Relaxed structures from a DFT study of Ru on Ge's site in GeTe (R3m)

They can include metastable forms and reference structures, such as a clean host or a free molecule. Learned potentials proposed many of the starting structures, and made any amorphous part.

A periodic cell (Ge24RuTe25, charge -2, atomic moments summing to 1.6 μB), relaxed in r2SCAN+rVV10:
50
Lattice="0 0 -10.8076 10.4285 6.0209 -3.6025 0 -12.0418 -3.6025" pbc="T T T"
Ge 8.336 -4.807 -14.56
Te 0.205 -9.64 -12.955
Te 6.299 -6.011 -13.008
Te 8.381 -2.415 -12.984
Te 6.3 1.252 -12.952
Te 2.103 -6.045 -12.869
Te 4.197 -2.41 -12.921
Te 8.404 4.68 -12.906
Ge 0.038 -7.316 -11.062
Ge 4.219 -7.291 -10.956
Ge 6.385 3.635 -11.011
Ge 8.372 -0.04 -10.928
Ge 10.422 3.57 -10.933
Ge 2.142 -3.663 -10.826
Ge 6.377 -3.668 -10.849
Ge 4.162 -0.112 -10.822
Te 2.141 -8.437 -9.38
Te 2.087 -1.192 -9.394
Te 0.078 -4.85 -9.348
Te 4.276 -4.833 -9.329
Te 8.44 -4.85 -9.278
Te 6.345 -1.228 -9.34
Te 4.218 2.384 -9.331
Te 8.392 2.393 -9.343
Ge 4.021 -2.36 -7.483
Ge 2.104 -6.075 -7.351
Ge 0.083 -9.679 -7.297
Ge 6.311 -6.126 -7.271
Ge 8.49 -2.425 -7.312
Ge 2.158 1.15 -7.347
Ge 6.25 1.208 -7.314
Ge 8.434 4.75 -7.334
Ru 8.122 -4.642 -6.245
Te 0.096 -7.246 -5.798
Te 2.111 -3.61 -5.835
Te 0.056 -0.021 -5.804
Te 6.351 3.592 -5.788
Te 4.224 -7.198 -5.702
Te 4.23 0.035 -5.74
Te 8.374 -0.009 -5.731
Te 5.957 -3.435 -5.571
Ge 2.151 -8.419 -3.726
Ge 4.237 -4.85 -3.724
Ge 2.114 -1.236 -3.748
Ge 8.34 2.319 -3.699
Ge 4.138 2.36 -3.716
Ge 0.021 -4.815 -3.612
Ge 6.27 -1.255 -3.626
Te 0.081 -2.408 -2.17
Te 2.13 1.179 -2.158

A periodic cell (Ge24RuTe25, charge -2), relaxed in r2SCAN+rVV10:
50
Lattice="0 0 -10.8076 10.4285 6.0209 -3.6025 0 -12.0418 -3.6025" pbc="T T T"
Ge 8.393 -4.777 -14.466
Te 0.197 -9.655 -13.005
Te 6.351 -5.992 -13.035
Te 8.396 -2.412 -12.991
Te 6.294 1.244 -12.956
Te 2.093 -6.051 -12.89
Te 4.184 -2.42 -12.918
Te 8.393 4.667 -12.876
Ge 0.077 -7.312 -11.126
Ge 6.402 3.645 -11.055
Ge 4.203 -7.27 -10.935
Ge 6.389 -3.669 -10.857
Ge 8.36 -0.009 -10.907
Ge 10.411 3.572 -10.934
Ge 2.161 -3.648 -10.836
Ge 4.169 -0.108 -10.816
Te 2.151 -8.429 -9.417
Te 0.065 -4.878 -9.383
Te 2.078 -1.206 -9.402
Te 4.273 -4.833 -9.338
Te 8.459 -4.844 -9.283
Te 6.323 -1.242 -9.347
Te 4.2 2.378 -9.333
Te 8.377 2.392 -9.345
Ge 3.994 -2.368 -7.471
Ge 2.07 -6.069 -7.351
Ge 2.185 1.198 -7.41
Ge 0.075 -9.677 -7.295
Ge 6.252 1.229 -7.313
Ge 8.44 4.777 -7.344
Ge 6.336 -6.054 -7.198
Ge 8.489 -2.486 -7.231
Ru 8.128 -4.688 -6.045
Te 0.071 -7.264 -5.81
Te 2.095 -3.633 -5.806
Te 0.053 -0.023 -5.823
Te 4.195 0.038 -5.761
Te 6.343 3.61 -5.811
Te 4.198 -7.213 -5.695
Te 8.356 -0.005 -5.713
Te 5.939 -3.447 -5.556
Ge 2.226 -8.369 -3.778
Ge 4.263 -4.834 -3.737
Ge 2.135 -1.262 -3.739
Ge 4.134 2.34 -3.709
Ge 8.333 2.296 -3.72
Ge 0.014 -4.819 -3.628
Ge 6.273 -1.271 -3.641
Te 0.064 -2.425 -2.185
Te 2.114 1.168 -2.167

A periodic cell (Ge24RuTe25, charge -1, atomic moments summing to 0.7 μB), relaxed in r2SCAN+rVV10:
50
Lattice="0 0 -10.8076 10.4285 6.0209 -3.6025 0 -12.0418 -3.6025" pbc="T T T"
Te 10.37 -3.54 -16.468
Te 8.268 -7.191 -16.449
Ge 6.352 -8.343 -14.63
Ge 10.333 -1.313 -14.586
Ge 8.253 -4.881 -14.492
Ge 8.227 2.407 -14.318
Te 4.458 -2.584 -12.991
Te 8.338 -2.376 -12.994
Te 4.053 -9.563 -12.872
Te 6.235 -6.038 -12.915
Te 10.338 -5.967 -12.936
Te 2.122 -5.888 -12.91
Te 6.097 1.166 -12.881
Te 10.291 1.236 -12.792
Ru 2.432 -1.327 -12.111
Ge 8.382 0.065 -11.01
Ge 2.023 -10.797 -10.887
Ge 4.072 -7.303 -10.902
Ge 8.268 -7.149 -10.89
Ge 10.279 -3.631 -10.904
Ge 2.023 -3.518 -10.905
Ge 10.281 3.568 -10.863
Ge 6.228 -3.669 -10.758
Ge 4.064 -0.039 -10.687
Te 10.347 -1.171 -9.374
Te 2.045 -8.389 -9.338
Te 6.221 -8.375 -9.34
Te 4.117 -4.757 -9.345
Te 8.367 -4.792 -9.279
Te 6.174 -1.211 -9.298
Te 8.281 2.425 -9.299
Te 1.966 -1.113 -9.236
Ge 4.066 -2.381 -7.464
Ge 4.042 -9.696 -7.282
Ge 6.163 -6.054 -7.22
Ge 1.977 -5.99 -7.249
Ge 8.265 -2.386 -7.185
Ge 6.182 1.212 -7.249
Te 4.131 -7.223 -5.758
Te 1.967 -10.733 -5.691
Te 2.034 -3.577 -5.722
Te 6.21 -3.562 -5.733
Te 4.142 0.018 -5.676
Te 8.326 0.096 -5.731
Te 10.378 3.636 -5.634
Ge 4.128 -4.905 -3.772
Ge 6.256 -1.163 -3.776
Ge 2.061 -1.119 -3.756
Ge 0.017 -4.716 -3.671
Ge 1.946 -8.428 -3.559

A periodic cell (Ge49RuTe50), relaxed in r2SCAN+rVV10:
100
Lattice="10.4285 -6.0209 -7.205 0 12.0418 -7.205 10.4285 6.0209 7.205" pbc="T T T"
Ge 10.435 3.619 -10.875
Ge 8.368 7.167 -10.885
Ge 12.506 7.17 -10.879
Te 10.431 -1.151 -9.398
Te 8.347 2.48 -9.382
Te 12.514 2.483 -9.388
Te 6.268 6.081 -9.388
Te 10.43 6.095 -9.378
Te 14.598 6.08 -9.389
Te 4.172 9.701 -9.376
Te 8.338 9.67 -9.361
Te 12.53 9.671 -9.359
Te 16.693 9.699 -9.375
Ge 10.438 1.126 -7.274
Ge 8.352 4.765 -7.25
Ge 12.518 4.762 -7.244
Ge 6.259 8.399 -7.248
Ge 10.434 8.398 -7.214
Ge 14.614 8.393 -7.246
Ge 4.146 11.988 -7.242
Ge 8.334 11.99 -7.212
Ge 12.539 11.99 -7.215
Ge 16.722 11.989 -7.246
Te 10.432 -3.78 -6.019
Te 1.892 10.981 -5.93
Te 18.976 10.979 -5.935
Te 8.359 0.011 -5.796
Te 12.505 0.007 -5.796
Te 10.428 3.649 -5.784
Te 14.625 3.646 -5.765
Te 6.246 3.652 -5.77
Te 4.157 7.302 -5.783
Te 8.338 7.284 -5.761
Te 12.522 7.285 -5.761
Te 16.71 7.296 -5.786
Te 6.212 10.899 -5.761
Te 14.647 10.899 -5.76
Te 10.431 10.918 -5.714
Ge 2.088 5.986 -3.654
Ge 10.435 5.958 -3.659
Ge 18.783 5.987 -3.654
Ge 6.274 -1.264 -3.634
Ge 14.603 -1.266 -3.634
Ge 10.44 -1.233 -3.585
Ge 4.163 2.335 -3.586
Ge 16.702 2.339 -3.589
Ge 8.333 2.35 -3.641
Ge 12.534 2.353 -3.643
Ge 6.254 5.968 -3.635
Ge 14.621 5.972 -3.64
Ge 4.174 9.606 -3.644
Ge 8.355 9.595 -3.628
Ge 12.516 9.597 -3.628
Ge 16.695 9.602 -3.639
Ge 6.26 13.211 -3.642
Ge 10.437 13.2 -3.578
Ge 14.615 13.209 -3.646
Te 10.427 1.233 -2.187
Te 4.16 4.86 -2.167
Te 8.341 4.852 -2.181
Te 12.524 4.855 -2.185
Te 16.7 4.858 -2.169
Te 6.238 8.486 -2.159
Te 10.435 8.475 -2.166
Te 14.618 8.486 -2.154
Te 12.529 12.11 -2.151
Te 1.92 1.175 -2.113
Te 6.256 1.249 -2.143
Te 18.948 1.167 -2.107
Te 14.606 1.254 -2.15
Te 8.339 12.112 -2.149
Te 10.427 15.892 -2.062
Ge 2.093 3.566 -0.058
Ge 18.78 3.565 -0.061
Ge 6.251 3.561 -0.037
Ge 10.436 3.561 -0.019
Ge 14.625 3.56 -0.044
Ge 4.179 7.169 -0.036
Ge 8.34 7.174 -0.038
Ge 12.535 7.171 -0.034
Ge 16.693 7.173 -0.037
Ge 6.267 10.79 -0.04
Ge 10.433 10.794 -0.038
Ge 14.606 10.79 -0.036
Ge 8.36 14.428 -0.029
Ge 12.511 14.433 -0.029
Te 4.164 2.462 1.437
Te 8.332 2.462 1.436
Te 12.533 2.463 1.433
Te 16.698 2.463 1.433
Te 6.266 6.072 1.445
Te 10.432 6.073 1.429
Te 8.35 9.675 1.437
Te 12.511 9.672 1.44
Te 10.43 13.31 1.446
Te 14.596 6.069 1.451
Ge 8.353 4.776 3.544
Ge 12.517 4.772 3.548
Ge 10.432 8.384 3.494
Ru 10.434 6.025 6.936

A periodic cell (Ge49RuTe50, charge -2), relaxed in r2SCAN+rVV10:
100
Lattice="10.4285 -6.0209 -7.205 0 12.0418 -7.205 10.4285 6.0209 7.205" pbc="T T T"
Ge 12.582 7.14 -10.965
Ge 10.437 3.568 -10.917
Ge 8.284 7.221 -10.94
Te 10.369 6.118 -9.556
Te 8.351 9.623 -9.584
Te 6.269 6.095 -9.514
Te 10.48 -1.127 -9.374
Te 8.353 2.47 -9.405
Te 12.539 2.489 -9.395
Te 14.622 6.071 -9.387
Te 16.732 9.627 -9.395
Te 4.147 9.713 -9.38
Te 12.557 9.672 -9.426
Ge 8.371 4.783 -7.301
Ge 12.561 4.788 -7.27
Ge 6.296 8.402 -7.276
Ge 10.44 8.432 -7.267
Ge 12.527 11.981 -7.263
Ge 10.455 1.177 -7.229
Ge 2.128 8.41 -7.22
Ge 14.606 8.401 -7.245
Ge 4.17 11.933 -7.206
Ge 8.484 -2.401 -7.137
Ge 16.791 11.885 -7.118
Te 10.63 -3.548 -5.777
Te 12.54 0.101 -5.773
Te 6.277 3.7 -5.802
Te 10.443 3.704 -5.808
Te 14.625 3.685 -5.768
Te 4.21 7.282 -5.807
Te 8.364 7.289 -5.801
Te 12.506 7.302 -5.797
Te 16.703 7.272 -5.82
Te 18.885 10.684 -5.77
Te 6.293 10.869 -5.781
Te 10.435 10.889 -5.779
Te 8.353 0.117 -5.716
Te 2.093 10.889 -5.75
Te 14.563 10.9 -5.696
Ge 10.509 -1.342 -3.824
Ge 16.825 9.623 -3.832
Ge 4.067 9.684 -3.789
Ge 14.658 -1.284 -3.655
Ge 6.23 -1.213 -3.717
Ge 2.115 6.01 -3.671
Ge 6.289 13.205 -3.652
Ge 14.573 13.225 -3.724
Ge 12.553 2.345 -3.623
Ge 4.195 2.368 -3.649
Ge 8.362 2.367 -3.618
Ge 6.281 6.032 -3.62
Ge 10.434 6.002 -3.645
Ge 14.641 6.03 -3.638
Ge 18.807 5.966 -3.644
Ge 8.341 9.562 -3.623
Ge 12.572 9.624 -3.613
Ge 10.453 13.223 -3.617
Ge 16.764 2.348 -3.531
Te 10.445 1.272 -2.178
Te 4.186 4.91 -2.182
Te 8.352 4.905 -2.167
Te 12.522 4.904 -2.196
Te 16.696 4.892 -2.151
Te 6.243 8.5 -2.169
Te 10.438 8.481 -2.16
Te 14.636 8.494 -2.158
Te 8.349 12.069 -2.192
Te 10.446 15.681 -2.182
Te 2.121 1.264 -2.143
Te 6.271 1.327 -2.138
Te 14.632 1.256 -2.121
Te 12.474 12.093 -2.121
Te 18.829 1.241 -1.94
Ge 14.539 3.611 -0.151
Ge 2.187 3.602 -0.11
Ge 6.285 3.566 -0.076
Ge 10.427 3.569 -0.108
Ge 4.229 7.212 -0.061
Ge 8.349 7.21 -0.077
Ge 12.514 7.204 -0.09
Ge 6.296 10.751 -0.068
Ge 10.459 10.784 -0.058
Ge 14.603 10.77 -0.054
Ge 8.392 14.348 -0.11
Ge 8.376 0.008 -0.022
Ge 16.693 7.215 -0.047
Ru 18.572 1.352 1.043
Te 4.201 2.465 1.422
Te 8.353 2.453 1.407
Te 12.502 2.478 1.385
Te 6.279 6.096 1.426
Te 10.428 6.079 1.396
Te 14.592 6.13 1.423
Te 8.354 9.685 1.445
Te 10.453 13.276 1.42
Te 12.507 9.685 1.46
Te 16.387 2.621 1.594
Ge 12.515 4.777 3.546
Ge 8.396 4.814 3.639
Ge 10.473 8.371 3.654

A periodic cell (Ge49RuTe50, charge -4), relaxed in r2SCAN+rVV10:
100
Lattice="10.4285 -6.0209 -7.205 0 12.0418 -7.205 10.4285 6.0209 7.205" pbc="T T T"
Ge 8.38 7.165 -11.212
Ge 10.46 3.598 -10.879
Ge 12.538 7.088 -10.893
Te 6.287 6.104 -9.558
Te 8.353 9.628 -9.527
Te 10.482 -1.146 -9.42
Te 8.34 2.483 -9.438
Te 12.544 2.469 -9.419
Te 14.635 6.052 -9.408
Te 16.737 9.608 -9.445
Te 4.151 9.688 -9.37
Te 12.534 9.666 -9.445
Te 10.526 6.016 -9.319
Ge 12.448 4.827 -7.419
Ge 6.289 8.36 -7.352
Ge 10.44 1.147 -7.268
Ge 8.386 4.76 -7.329
Ge 10.461 8.353 -7.31
Ge 14.615 8.399 -7.271
Ge 4.154 11.921 -7.233
Te 6.298 10.837 -5.854
Te 10.556 -3.54 -5.819
Te 8.332 0.056 -5.781
Te 12.536 0.095 -5.804
Te 6.276 3.686 -5.832
Te 10.452 3.678 -5.83
Te 4.204 7.275 -5.849
Te 8.361 7.264 -5.842
Te 12.534 7.277 -5.801
Te 16.694 7.273 -5.826
Te 18.856 10.759 -5.796
Te 2.083 10.886 -5.761
Te 10.426 10.851 -5.846
Te 14.59 10.92 -5.779
Te 14.632 3.681 -5.744
Ge 16.82 9.675 -3.858
Ge 10.454 -1.355 -3.829
Ge 4.061 9.676 -3.818
Ge 14.639 -1.296 -3.668
Ge 6.27 -1.223 -3.677
Ge 16.749 2.334 -3.667
Ge 4.174 2.383 -3.672
Ge 8.326 2.374 -3.653
Ge 12.571 2.354 -3.657
Ge 2.098 5.991 -3.72
Ge 10.436 5.997 -3.705
Ge 14.638 5.983 -3.66
Ge 18.8 5.956 -3.654
Ge 6.283 13.194 -3.709
Ge 14.609 13.185 -3.737
Ge 6.258 6.034 -3.639
Ge 8.331 9.572 -3.641
Ge 12.553 9.627 -3.635
Ge 10.458 13.2 -3.639
Te 18.86 1.169 -2.174
Te 2.11 1.254 -2.184
Te 10.439 1.295 -2.22
Te 4.165 4.922 -2.204
Te 8.345 4.91 -2.21
Te 12.509 4.905 -2.225
Te 16.707 4.861 -2.15
Te 6.24 8.492 -2.179
Te 10.436 8.484 -2.193
Te 14.63 8.495 -2.199
Te 8.338 12.073 -2.21
Te 10.447 15.673 -2.234
Te 14.646 1.26 -2.137
Te 6.251 1.363 -2.137
Te 12.453 12.071 -2.091
Ge 8.373 -0.107 -0.179
Ge 12.509 -0.07 -0.109
Ge 16.728 -0.097 -0.12
Ge 6.285 3.542 -0.087
Ge 10.409 3.543 -0.13
Ge 2.158 3.596 -0.084
Ge 14.532 3.612 -0.15
Ge 18.868 3.6 -0.143
Ge 8.347 7.222 -0.061
Ge 12.544 7.223 -0.12
Ge 16.689 7.208 -0.09
Ge 10.491 10.819 -0.096
Ge 14.631 10.773 -0.146
Ge 8.36 14.378 -0.098
Ge 4.238 7.254 -0.042
Ge 6.271 10.727 -0.031
Ge 12.549 14.433 -0.043
Ru 18.357 1.435 0.808
Te 8.349 2.409 1.371
Te 4.201 2.463 1.415
Te 12.474 2.47 1.359
Te 6.286 6.109 1.441
Te 10.45 6.093 1.386
Te 14.585 6.139 1.399
Te 12.542 9.708 1.402
Te 10.44 13.295 1.417
Te 8.369 9.69 1.454
Te 16.303 2.658 1.667
Ge 8.406 4.718 3.459
Ge 12.531 4.765 3.535
Ge 10.475 8.333 3.519

A periodic cell (Ge49RuTe50, charge -3, atomic moments summing to 0.8 μB), relaxed in r2SCAN+rVV10:
100
Lattice="10.4285 -6.0209 -7.205 0 12.0418 -7.205 10.4285 6.0209 7.205" pbc="T T T"
Ge 10.442 3.568 -10.927
Ge 8.378 7.092 -10.92
Ge 12.522 7.167 -10.899
Te 4.471 9.511 -9.481
Te 10.456 -1.133 -9.401
Te 8.356 2.478 -9.409
Te 12.528 2.492 -9.422
Te 6.302 6.025 -9.428
Te 10.441 6.064 -9.4
Te 14.615 6.06 -9.416
Te 8.39 9.673 -9.439
Te 12.533 9.695 -9.432
Te 16.688 9.675 -9.421
Ru 2.334 10.488 -8.4
Ge 10.451 1.169 -7.309
Ge 8.366 4.78 -7.257
Ge 12.539 4.763 -7.268
Ge 6.31 8.38 -7.297
Ge 14.608 8.357 -7.283
Ge 8.343 11.937 -7.308
Ge 8.409 -2.449 -7.243
Ge 12.505 -2.44 -7.186
Ge 10.446 8.383 -7.243
Ge 4.064 11.842 -7.228
Ge 16.726 11.915 -7.239
Te 8.37 0.107 -5.811
Te 12.53 0.117 -5.799
Te 6.259 3.687 -5.782
Te 10.459 3.688 -5.782
Te 14.627 3.686 -5.794
Te 4.21 7.31 -5.834
Te 8.418 7.257 -5.752
Te 12.54 7.292 -5.767
Te 16.679 7.263 -5.802
Te 6.312 10.81 -5.788
Te 14.604 10.836 -5.833
Te 10.441 10.877 -5.82
Te 18.807 10.897 -5.77
Te 10.445 -3.533 -5.748
Te 1.986 11.008 -5.645
Ge 4.043 9.658 -3.865
Ge 10.46 -1.342 -3.788
Ge 6.362 -1.218 -3.768
Ge 16.838 9.649 -3.827
Ge 14.599 -1.304 -3.729
Ge 4.145 2.258 -3.659
Ge 2.107 5.982 -3.661
Ge 18.838 6.02 -3.678
Ge 8.3 9.598 -3.662
Ge 14.639 13.133 -3.717
Ge 6.271 13.161 -3.673
Ge 8.332 2.365 -3.633
Ge 12.536 2.383 -3.61
Ge 16.721 2.373 -3.636
Ge 6.231 6.014 -3.626
Ge 10.417 5.992 -3.644
Ge 14.635 6 -3.606
Ge 12.534 9.563 -3.633
Ge 10.424 13.269 -3.63
Te 6.26 1.259 -2.153
Te 10.436 1.306 -2.176
Te 14.628 1.305 -2.152
Te 18.788 1.254 -2.165
Te 4.171 4.877 -2.174
Te 8.332 4.914 -2.163
Te 12.534 4.907 -2.154
Te 16.727 4.912 -2.164
Te 6.234 8.515 -2.192
Te 10.444 8.504 -2.153
Te 14.63 8.514 -2.176
Te 8.352 12.105 -2.177
Te 12.542 12.159 -2.168
Te 10.3 15.699 -2.185
Te 2.054 1.198 -2.123
Ge 12.521 -0.089 -0.122
Ge 10.446 3.522 -0.08
Ge 14.636 3.528 -0.105
Ge 4.2 7.198 -0.094
Ge 8.353 7.21 -0.105
Ge 12.543 7.182 -0.055
Ge 16.684 7.207 -0.095
Ge 14.61 10.738 -0.089
Ge 6.27 10.768 -0.09
Ge 10.447 10.775 -0.052
Ge 12.571 14.343 -0.142
Ge 6.236 3.571 -0.023
Ge 8.339 14.457 -0.027
Te 12.544 2.406 1.385
Te 8.344 2.462 1.405
Te 16.724 2.467 1.398
Te 6.277 6.132 1.42
Te 10.417 6.097 1.413
Te 14.641 6.094 1.435
Te 8.374 9.71 1.432
Te 12.531 9.702 1.437
Te 10.429 13.335 1.421
Te 4.171 2.542 1.498
Ge 12.505 4.652 3.523
Ge 8.298 4.801 3.478
Ge 10.417 8.284 3.516

A periodic cell (Ge49RuTe50, charge -1, atomic moments summing to 0.6 μB), relaxed in r2SCAN+rVV10:
100
Lattice="10.4285 -6.0209 -7.205 0 12.0418 -7.205 10.4285 6.0209 7.205" pbc="T T T"
Ge 10.432 3.609 -10.883
Ge 8.364 7.147 -10.892
Ge 12.506 7.146 -10.892
Te 10.429 -1.164 -9.396
Te 8.344 2.477 -9.38
Te 12.512 2.477 -9.382
Te 6.265 6.07 -9.387
Te 10.429 6.085 -9.378
Te 14.595 6.069 -9.388
Te 4.162 9.688 -9.384
Te 8.345 9.655 -9.391
Te 12.516 9.653 -9.391
Te 16.694 9.688 -9.382
Ge 10.434 1.135 -7.264
Ge 8.341 4.768 -7.248
Ge 12.528 4.766 -7.247
Ge 6.25 8.384 -7.247
Ge 10.434 8.413 -7.214
Ge 14.62 8.382 -7.249
Ge 4.144 11.962 -7.242
Ge 8.342 11.976 -7.234
Ge 12.524 11.975 -7.233
Ge 16.721 11.964 -7.242
Te 10.428 -3.708 -5.919
Te 1.898 10.985 -5.925
Te 18.959 10.987 -5.926
Te 8.34 0.039 -5.784
Te 12.517 0.038 -5.783
Te 6.235 3.656 -5.77
Te 10.43 3.655 -5.782
Te 14.625 3.654 -5.767
Te 4.148 7.293 -5.787
Te 8.336 7.287 -5.765
Te 12.524 7.285 -5.765
Te 16.712 7.292 -5.787
Te 6.226 10.885 -5.768
Te 14.63 10.884 -5.77
Te 10.429 10.925 -5.71
Ge 10.436 -1.32 -3.692
Ge 10.431 5.971 -3.651
Ge 4.167 9.598 -3.652
Ge 14.609 13.194 -3.652
Ge 6.265 -1.282 -3.642
Ge 14.604 -1.282 -3.643
Ge 4.134 2.325 -3.575
Ge 8.338 2.339 -3.636
Ge 12.526 2.34 -3.636
Ge 16.732 2.327 -3.572
Ge 2.083 5.972 -3.646
Ge 6.249 5.958 -3.637
Ge 14.617 5.962 -3.64
Ge 18.785 5.972 -3.646
Ge 8.35 9.608 -3.628
Ge 12.517 9.609 -3.628
Ge 16.697 9.599 -3.649
Ge 6.259 13.194 -3.649
Ge 10.434 13.27 -3.58
Te 6.245 1.246 -2.153
Te 10.428 1.212 -2.202
Te 14.614 1.248 -2.153
Te 4.158 4.854 -2.162
Te 8.335 4.865 -2.178
Te 12.522 4.866 -2.181
Te 16.699 4.854 -2.163
Te 6.236 8.489 -2.166
Te 10.428 8.485 -2.169
Te 14.621 8.491 -2.165
Te 8.345 12.12 -2.159
Te 12.515 12.121 -2.162
Te 1.906 1.159 -2.092
Te 18.96 1.157 -2.086
Te 10.431 15.933 -2.006
Ge 10.434 3.499 -0.078
Ge 6.28 10.78 -0.052
Ge 14.591 10.782 -0.053
Ge 6.252 3.549 -0.039
Ge 14.616 3.55 -0.042
Ge 2.068 3.574 -0.022
Ge 18.798 3.575 -0.024
Ge 4.193 7.173 -0.04
Ge 8.342 7.162 -0.044
Ge 12.524 7.163 -0.041
Ge 16.675 7.176 -0.04
Ge 10.434 10.786 -0.041
Ge 8.365 14.436 -0.027
Ge 12.503 14.438 -0.025
Te 8.341 2.441 1.418
Te 12.517 2.442 1.417
Te 4.163 2.456 1.431
Te 16.694 2.458 1.428
Te 10.428 6.049 1.41
Te 6.271 6.067 1.45
Te 8.353 9.674 1.44
Te 12.508 9.676 1.44
Te 10.428 13.298 1.44
Te 14.587 6.068 1.452
Ge 10.434 8.352 3.487
Ge 8.376 4.757 3.556
Ge 12.493 4.757 3.553
Ru 10.429 6.068 6.993

A periodic cell (Ge49RuTe50, charge +1, atomic moments summing to 0.8 μB), relaxed in r2SCAN+rVV10:
100
Lattice="10.4285 -6.0209 -7.205 0 12.0418 -7.205 10.4285 6.0209 7.205" pbc="T T T"
Ge 10.429 3.631 -10.862
Ge 8.357 7.173 -10.869
Ge 12.508 7.175 -10.864
Te 10.426 -1.148 -9.397
Te 8.35 2.476 -9.377
Te 12.501 2.478 -9.381
Te 6.26 6.081 -9.376
Te 10.428 6.093 -9.363
Te 14.594 6.079 -9.374
Te 4.168 9.696 -9.373
Te 8.33 9.666 -9.359
Te 12.526 9.665 -9.36
Te 16.688 9.696 -9.375
Ge 10.432 1.128 -7.265
Ge 8.347 4.761 -7.24
Ge 12.507 4.761 -7.234
Ge 6.252 8.402 -7.243
Ge 10.428 8.393 -7.211
Ge 14.605 8.401 -7.242
Ge 4.16 12.01 -7.232
Ge 8.334 11.998 -7.196
Ge 12.524 12.004 -7.196
Te 10.43 -3.774 -6.031
Te 1.885 10.983 -5.956
Te 18.968 10.981 -5.956
Te 8.35 0.003 -5.789
Te 12.504 0.004 -5.791
Te 6.237 3.641 -5.759
Te 10.423 3.637 -5.776
Te 14.626 3.639 -5.751
Te 4.149 7.292 -5.78
Te 8.33 7.276 -5.762
Te 12.521 7.279 -5.763
Te 16.703 7.292 -5.781
Te 6.213 10.904 -5.752
Te 14.637 10.906 -5.751
Te 10.428 10.917 -5.704
Ge 2.083 5.985 -3.655
Ge 18.777 5.986 -3.656
Ge 6.266 -1.261 -3.628
Ge 14.596 -1.263 -3.634
Ge 10.433 -1.23 -3.583
Ge 4.181 2.354 -3.6
Ge 8.327 2.356 -3.623
Ge 12.521 2.357 -3.626
Ge 16.665 2.365 -3.613
Ge 6.245 5.975 -3.63
Ge 10.428 5.957 -3.641
Ge 14.615 5.98 -3.633
Ge 4.173 9.604 -3.643
Ge 8.348 9.58 -3.623
Ge 12.514 9.583 -3.622
Ge 16.686 9.604 -3.635
Ge 6.26 13.209 -3.636
Ge 10.432 13.182 -3.586
Ge 14.601 13.211 -3.639
Te 10.422 1.225 -2.177
Te 8.331 4.847 -2.172
Te 12.523 4.85 -2.173
Te 4.15 4.862 -2.168
Te 16.697 4.863 -2.168
Te 6.23 8.478 -2.155
Te 10.431 8.464 -2.158
Te 14.62 8.48 -2.15
Te 8.34 12.095 -2.155
Te 12.518 12.093 -2.154
Te 1.945 1.172 -2.094
Te 6.249 1.245 -2.137
Te 18.915 1.164 -2.084
Te 14.602 1.252 -2.147
Te 10.424 15.882 -2.047
Ge 2.101 3.574 -0.06
Ge 18.764 3.571 -0.061
Ge 16.696 -0.027 -0.031
Ge 6.259 3.558 -0.024
Ge 10.431 3.572 -0.011
Ge 14.604 3.561 -0.027
Ge 4.18 7.165 -0.022
Ge 8.342 7.169 -0.02
Ge 12.522 7.168 -0.019
Ge 16.681 7.169 -0.023
Ge 6.264 10.795 -0.024
Ge 10.428 10.798 -0.023
Ge 14.598 10.789 -0.025
Ge 8.358 14.421 -0.039
Ge 12.498 14.424 -0.039
Te 4.157 2.461 1.443
Te 8.333 2.463 1.447
Te 12.522 2.466 1.445
Te 16.698 2.464 1.44
Te 10.43 6.063 1.442
Te 10.424 13.308 1.44
Te 6.266 6.061 1.461
Te 14.589 6.061 1.464
Te 8.353 9.669 1.45
Te 12.501 9.667 1.454
Ge 10.425 8.39 3.544
Ge 8.344 4.772 3.561
Ge 12.517 4.768 3.567
Ru 10.426 6.04 6.924
